Relaxed structures: MgZrIrAl

In MgZrIrAl, a fraction x of the Zr atoms was replaced by Hf. Every composition used one cell of 12 atoms with 3 of these sites, and the atoms and the lattice relaxed.

MgZrIrAl (F-43m), relaxed in vdW-DF3-opt1 (Quantum ESPRESSO):
{"group": "F-43m", "cell": {"a": 6.405}, "sites": [["Al", "4c", 0.25, 0.25, 0.25], ["Ir", "4b", 0, 0, 0.5], ["Mg", "4a", 0, 0, 0], ["Zr", "4d", 0.25, 0.25, 0.75]]}

MgZrIrAl (F-43m), relaxed in r2SCAN+D3(BJ)-ATM (our DFT code):
{"group": "F-43m", "cell": {"a": 6.403}, "sites": [["Al", "4d", 0.25, 0.25, 0.75], ["Ir", "4b", 0, 0, 0.5], ["Mg", "4a", 0, 0, 0], ["Zr", "4c", 0.25, 0.25, 0.25]]}

MgZrIrAl (F-43m), relaxed in PBE0 (our DFT code):
{"group": "F-43m", "cell": {"a": 6.404}, "sites": [["Al", "4a", 0, 0, 0], ["Ir", "4d", 0.25, 0.25, 0.75], ["Mg", "4c", 0.25, 0.25, 0.25], ["Zr", "4b", 0, 0, 0.5]]}

Mg3HfZr2Ir3Al3 (Imm2), relaxed in PBEsol (our DFT code):
{"group": "Imm2", "cell": {"a": 4.515, "b": 13.545, "c": 6.385}, "sites": [["Al", "2b", 0, 0.5, 0.2499], ["Al", "4d", 0, 0.1661, 0.25], ["Hf", "2b", 0, 0.5, 0.7501], ["Ir", "2a", 0, 0, 0.4976], ["Ir", "4d", 0, 0.3343, 0.5013], ["Mg", "2a", 0, 0, 0], ["Mg", "4d", 0, 0.3333, 0], ["Zr", "4d", 0, 0.1667, 0.75]]}

Mg3HfZr2Ir3Al3 (Imm2), relaxed in r2SCAN (our DFT code):
{"group": "Imm2", "cell": {"a": 4.533, "b": 13.601, "c": 6.412}, "sites": [["Al", "2b", 0, 0.5, 0.25], ["Al", "4d", 0, 0.166, 0.2499], ["Hf", "2b", 0, 0.5, 0.75], ["Ir", "2a", 0, 0, 0.4974], ["Ir", "4d", 0, 0.3344, 0.5014], ["Mg", "2a", 0, 0, 0.0001], ["Mg", "4d", 0, 0.3334, 0.9999], ["Zr", "4d", 0, 0.1667, 0.75]]}

Mg3HfZr2Ir3Al3 (Imm2), relaxed in vdW-DF3-opt1 (Quantum ESPRESSO):
{"group": "Imm2", "cell": {"a": 4.523, "b": 13.571, "c": 6.397}, "sites": [["Al", "2b", 0, 0.5, 0.2497], ["Al", "4d", 0, 0.166, 0.2501], ["Hf", "2b", 0, 0.5, 0.7501], ["Ir", "2a", 0, 0, 0.4977], ["Ir", "4d", 0, 0.3343, 0.5012], ["Mg", "2a", 0, 0, 0.9992], ["Mg", "4d", 0, 0.333, 0.0004], ["Zr", "4d", 0, 0.1667, 0.75]]}

Mg3HfZr2Ir3Al3 (Imm2), relaxed in r2SCAN+D3(BJ)-ATM (our DFT code):
{"group": "Imm2", "cell": {"a": 4.519, "b": 13.559, "c": 6.392}, "sites": [["Al", "2b", 0, 0.5, 0.25], ["Al", "4d", 0, 0.166, 0.25], ["Hf", "2b", 0, 0.5, 0.75], ["Ir", "2a", 0, 0, 0.4975], ["Ir", "4d", 0, 0.3343, 0.5013], ["Mg", "2a", 0, 0, 0.0001], ["Mg", "4d", 0, 0.3334, 0.9999], ["Zr", "4d", 0, 0.1667, 0.75]]}

Mg3HfZr2Ir3Al3 (Imm2), relaxed in PBE0 (our DFT code):
{"group": "Imm2", "cell": {"a": 4.523, "b": 13.569, "c": 6.397}, "sites": [["Al", "2b", 0, 0.5, 0.2498], ["Al", "4d", 0, 0.166, 0.25], ["Hf", "2b", 0, 0.5, 0.7501], ["Ir", "2a", 0, 0, 0.4985], ["Ir", "4d", 0, 0.334, 0.5008], ["Mg", "2a", 0, 0, 0.9994], ["Mg", "4d", 0, 0.3332, 0.0003], ["Zr", "4d", 0, 0.1667, 0.75]]}

Mg3Hf2ZrIr3Al3 (Imm2), relaxed in PBEsol (our DFT code):
{"group": "Imm2", "cell": {"a": 4.508, "b": 13.525, "c": 6.376}, "sites": [["Al", "2a", 0, 0, 0.2501], ["Al", "4d", 0, 0.3328, 0.2499], ["Hf", "4d", 0, 0.3333, 0.75], ["Ir", "2b", 0, 0.5, 0.5025], ["Ir", "4d", 0, 0.1676, 0.4988], ["Mg", "2b", 0, 0.5, 0], ["Mg", "4d", 0, 0.1666, 0], ["Zr", "2a", 0, 0, 0.75]]}

Mg3Hf2ZrIr3Al3 (Imm2), relaxed in r2SCAN (our DFT code):
{"group": "Imm2", "cell": {"a": 4.525, "b": 13.576, "c": 6.4}, "sites": [["Al", "2a", 0, 0, 0.25], ["Al", "4d", 0, 0.3327, 0.2499], ["Hf", "4d", 0, 0.3333, 0.75], ["Ir", "2b", 0, 0.5, 0.5027], ["Ir", "4d", 0, 0.1676, 0.4987], ["Mg", "2b", 0, 0.5, 0.9998], ["Mg", "4d", 0, 0.1667, 0], ["Zr", "2a", 0, 0, 0.75]]}

Mg3Hf2ZrIr3Al3 (Imm2), relaxed in r2SCAN+D3(BJ)-ATM (our DFT code):
{"group": "Imm2", "cell": {"a": 4.511, "b": 13.535, "c": 6.381}, "sites": [["Al", "2b", 0, 0.5, 0.75], ["Al", "4d", 0, 0.1673, 0.7501], ["Hf", "4d", 0, 0.1667, 0.25], ["Ir", "2a", 0, 0, 0.4974], ["Ir", "4d", 0, 0.3324, 0.5012], ["Mg", "2a", 0, 0, 0.0001], ["Mg", "4d", 0, 0.3333, 0], ["Zr", "2b", 0, 0.5, 0.25]]}

Mg3Hf2ZrIr3Al3 (Imm2), relaxed in PBE0 (our DFT code):
{"group": "Imm2", "cell": {"a": 4.518, "b": 13.554, "c": 6.39}, "sites": [["Al", "2b", 0, 0.5, 0.7499], ["Al", "4d", 0, 0.1673, 0.7501], ["Hf", "4d", 0, 0.1666, 0.25], ["Ir", "2a", 0, 0, 0.4984], ["Ir", "4d", 0, 0.3327, 0.5007], ["Mg", "2a", 0, 0, 0.9994], ["Mg", "4d", 0, 0.3335, 0.0003], ["Zr", "2b", 0, 0.5, 0.2501]]}

MgHfIrAl (F-43m), relaxed in r2SCAN+D3(BJ)-ATM (our DFT code):
{"group": "F-43m", "cell": {"a": 6.369}, "sites": [["Al", "4c", 0.25, 0.25, 0.25], ["Hf", "4d", 0.25, 0.25, 0.75], ["Ir", "4b", 0, 0, 0.5], ["Mg", "4a", 0, 0, 0]]}

MgHfIrAl (F-43m), relaxed in PBE0 (our DFT code):
{"group": "F-43m", "cell": {"a": 6.382}, "sites": [["Al", "4b", 0, 0, 0.5], ["Hf", "4a", 0, 0, 0], ["Ir", "4c", 0.25, 0.25, 0.25], ["Mg", "4d", 0.25, 0.25, 0.75]]}
